Relaxed structures: TiNiCuZn

In TiNiCuZn, one Cu atom in 8 was replaced by Fe, Cd or Pt. All runs used one cell of 32 atoms, in which the atoms and the lattice relaxed.

TiNiCuZn (F-43m), relaxed in r2SCAN+rVV10:
{"group": "F-43m", "cell": {"a": 5.855}, "sites": [["Cu", "4c", 0.25, 0.25, 0.25], ["Ni", "4d", 0.25, 0.25, 0.75], ["Ti", "4a", 0, 0, 0], ["Zn", "4b", 0, 0, 0.5]]}

Fe substituting for Cu in TiNiCuZn (F-43m), 1 in 8, relaxed in r2SCAN:
{"group": "F-43m", "cell": {"a": 11.726}, "sites": [["Cu", "4b", 0, 0, 0.5], ["Cu", "24g", 0.0018, 0.25, 0.25], ["Fe", "4a", 0, 0, 0], ["Ni", "4c", 0.25, 0.25, 0.25], ["Ni", "4d", 0.25, 0.25, 0.75], ["Ni", "24f", 0, 0, 0.2478], ["Ti", "16e", 0.1212, 0.1212, 0.1212], ["Ti", "16e", 0.1251, 0.1251, 0.6251], ["Zn", "16e", 0.1247, 0.1247, 0.3752], ["Zn", "16e", 0.1255, 0.1255, 0.8745]]}

Fe substituting for Cu in TiNiCuZn (F-43m), 1 in 8, relaxed in PBEsol:
{"group": "F-43m", "cell": {"a": 11.675}, "sites": [["Cu", "4b", 0, 0, 0.5], ["Cu", "24g", 0.0019, 0.25, 0.25], ["Fe", "4a", 0, 0, 0], ["Ni", "4c", 0.25, 0.25, 0.25], ["Ni", "4d", 0.25, 0.25, 0.75], ["Ni", "24f", 0, 0, 0.2481], ["Ti", "16e", 0.1211, 0.1211, 0.1211], ["Ti", "16e", 0.1251, 0.1251, 0.6251], ["Zn", "16e", 0.1248, 0.1248, 0.3752], ["Zn", "16e", 0.1255, 0.1255, 0.8745]]}

Fe substituting for Cu in TiNiCuZn (F-43m), 1 in 8, relaxed in r2SCAN+rVV10:
{"group": "F-43m", "cell": {"a": 11.685}, "sites": [["Cu", "4b", 0, 0, 0.5], ["Cu", "24g", 0.0018, 0.25, 0.25], ["Fe", "4a", 0, 0, 0], ["Ni", "4c", 0.25, 0.25, 0.25], ["Ni", "4d", 0.25, 0.25, 0.75], ["Ni", "24f", 0, 0, 0.2479], ["Ti", "16e", 0.1213, 0.1213, 0.1213], ["Ti", "16e", 0.1251, 0.1251, 0.6251], ["Zn", "16e", 0.1248, 0.1248, 0.3752], ["Zn", "16e", 0.1255, 0.1255, 0.8745]]}

Fe substituting for Cu in TiNiCuZn (F-43m), 1 in 8, relaxed in HSE06:
{"group": "F-43m", "cell": {"a": 11.783}, "sites": [["Cu", "4b", 0, 0, 0.5], ["Cu", "24g", 0.0019, 0.25, 0.25], ["Fe", "4a", 0, 0, 0], ["Ni", "4c", 0.25, 0.25, 0.25], ["Ni", "4d", 0.25, 0.25, 0.75], ["Ni", "24f", 0, 0, 0.2467], ["Ti", "16e", 0.1203, 0.1203, 0.1203], ["Ti", "16e", 0.1252, 0.1252, 0.6252], ["Zn", "16e", 0.1244, 0.1244, 0.3756], ["Zn", "16e", 0.1255, 0.1255, 0.8745]]}

Cd substituting for Cu in TiNiCuZn (F-43m), 1 in 8, relaxed in r2SCAN:
{"group": "F-43m", "cell": {"a": 11.833}, "sites": [["Cd", "4a", 0, 0, 0], ["Cu", "4b", 0, 0, 0.5], ["Cu", "24g", 0.0019, 0.25, 0.75], ["Ni", "4c", 0.25, 0.25, 0.25], ["Ni", "4d", 0.25, 0.25, 0.75], ["Ni", "24f", 0, 0, 0.25], ["Ti", "16e", 0.1245, 0.1245, 0.6245], ["Ti", "16e", 0.1308, 0.1308, 0.1308], ["Zn", "16e", 0.1242, 0.1242, 0.3758], ["Zn", "16e", 0.1287, 0.1287, 0.8713]]}

Cd substituting for Cu in TiNiCuZn (F-43m), 1 in 8, relaxed in PBEsol:
{"group": "F-43m", "cell": {"a": 11.779}, "sites": [["Cd", "4a", 0, 0, 0], ["Cu", "4b", 0, 0, 0.5], ["Cu", "24g", 0.0018, 0.25, 0.75], ["Ni", "4c", 0.25, 0.25, 0.25], ["Ni", "4d", 0.25, 0.25, 0.75], ["Ni", "24f", 0, 0, 0.2499], ["Ti", "16e", 0.1246, 0.1246, 0.6246], ["Ti", "16e", 0.1306, 0.1306, 0.1306], ["Zn", "16e", 0.1242, 0.1242, 0.3758], ["Zn", "16e", 0.1287, 0.1287, 0.8713]]}

Cd substituting for Cu in TiNiCuZn (F-43m), 1 in 8, relaxed in r2SCAN+rVV10:
{"group": "F-43m", "cell": {"a": 11.791}, "sites": [["Cd", "4a", 0, 0, 0], ["Cu", "4b", 0, 0, 0.5], ["Cu", "24g", 0.0018, 0.25, 0.75], ["Ni", "4c", 0.25, 0.25, 0.25], ["Ni", "4d", 0.25, 0.25, 0.75], ["Ni", "24f", 0, 0, 0.2499], ["Ti", "16e", 0.1245, 0.1245, 0.6245], ["Ti", "16e", 0.1307, 0.1307, 0.1307], ["Zn", "16e", 0.1242, 0.1242, 0.3758], ["Zn", "16e", 0.1286, 0.1286, 0.8714]]}

Cd substituting for Cu in TiNiCuZn (F-43m), 1 in 8, relaxed in HSE06:
{"group": "F-43m", "cell": {"a": 11.893}, "sites": [["Cd", "4a", 0, 0, 0], ["Cu", "4b", 0, 0, 0.5], ["Cu", "24g", 0.0018, 0.25, 0.75], ["Ni", "4c", 0.25, 0.25, 0.25], ["Ni", "4d", 0.25, 0.25, 0.75], ["Ni", "24f", 0, 0, 0.2498], ["Ti", "16e", 0.1247, 0.1247, 0.6247], ["Ti", "16e", 0.1309, 0.1309, 0.1309], ["Zn", "16e", 0.1242, 0.1242, 0.3758], ["Zn", "16e", 0.1286, 0.1286, 0.8714]]}

Pt substituting for Cu in TiNiCuZn (F-43m), 1 in 8, relaxed in r2SCAN:
{"group": "F-43m", "cell": {"a": 11.789}, "sites": [["Cu", "4b", 0, 0, 0.5], ["Cu", "24g", 0.0005, 0.25, 0.25], ["Ni", "4c", 0.25, 0.25, 0.25], ["Ni", "4d", 0.25, 0.25, 0.75], ["Ni", "24f", 0, 0, 0.2482], ["Pt", "4a", 0, 0, 0], ["Ti", "16e", 0.1246, 0.1246, 0.6246], ["Ti", "16e", 0.1265, 0.1265, 0.1265], ["Zn", "16e", 0.1245, 0.1245, 0.3755], ["Zn", "16e", 0.1284, 0.1284, 0.8716]]}

Pt substituting for Cu in TiNiCuZn (F-43m), 1 in 8, relaxed in PBEsol:
{"group": "F-43m", "cell": {"a": 11.737}, "sites": [["Cu", "4b", 0, 0, 0.5], ["Cu", "24g", 0.0005, 0.25, 0.25], ["Ni", "4c", 0.25, 0.25, 0.25], ["Ni", "4d", 0.25, 0.25, 0.75], ["Ni", "24f", 0, 0, 0.248], ["Pt", "4a", 0, 0, 0], ["Ti", "16e", 0.1246, 0.1246, 0.6246], ["Ti", "16e", 0.1265, 0.1265, 0.1265], ["Zn", "16e", 0.1245, 0.1245, 0.3755], ["Zn", "16e", 0.1284, 0.1284, 0.8716]]}

Pt substituting for Cu in TiNiCuZn (F-43m), 1 in 8, relaxed in r2SCAN+rVV10:
{"group": "F-43m", "cell": {"a": 11.748}, "sites": [["Cu", "4b", 0, 0, 0.5], ["Cu", "24g", 0.0004, 0.25, 0.25], ["Ni", "4c", 0.25, 0.25, 0.25], ["Ni", "4d", 0.25, 0.25, 0.75], ["Ni", "24f", 0, 0, 0.2481], ["Pt", "4a", 0, 0, 0], ["Ti", "16e", 0.1246, 0.1246, 0.6246], ["Ti", "16e", 0.1266, 0.1266, 0.1266], ["Zn", "16e", 0.1245, 0.1245, 0.3755], ["Zn", "16e", 0.1284, 0.1284, 0.8716]]}

Pt substituting for Cu in TiNiCuZn (F-43m), 1 in 8, relaxed in HSE06:
{"group": "F-43m", "cell": {"a": 11.842}, "sites": [["Cu", "4b", 0, 0, 0.5], ["Cu", "24g", 0.0008, 0.25, 0.25], ["Ni", "4c", 0.25, 0.25, 0.25], ["Ni", "4d", 0.25, 0.25, 0.75], ["Ni", "24f", 0, 0, 0.2476], ["Pt", "4a", 0, 0, 0], ["Ti", "16e", 0.1248, 0.1248, 0.6248], ["Ti", "16e", 0.1258, 0.1258, 0.1258], ["Zn", "16e", 0.1246, 0.1246, 0.3754], ["Zn", "16e", 0.1282, 0.1282, 0.8718]]}
